Relaxed structures: Ge2SSe

Sheets with different numbers of (001) layers were taken from layered Ge2SSe, stacked as in the bulk. Indices refer to the conventional cell of the ordered crystal (P21/m). Each sheet stands free in vacuum, and its atoms and in-plane lattice relaxed.

A sheet of Ge2SSe (P21/m), 4 layers, relaxed in rev-vdW-DF2 (VASP):
16
Lattice="3.7938 0 0 0 4.355 0 0 0 31.7093" pbc="T T F"
Ge 0.948 3.92 6.584
Se 2.845 2.155 6.69
S 0.948 4.332 8.968
Ge 2.845 1.583 9.222
Ge 0.948 2.71 11.717
S 2.845 4.295 12.033
Se 0.948 2.126 14.246
Ge 2.845 0.377 14.443
Ge 0.948 3.771 17.266
Se 2.845 2.021 17.464
S 0.948 4.208 19.677
Ge 2.845 1.438 19.992
Ge 0.948 2.565 22.488
S 2.845 4.17 22.741
Se 0.948 1.993 25.02
Ge 2.845 0.228 25.125
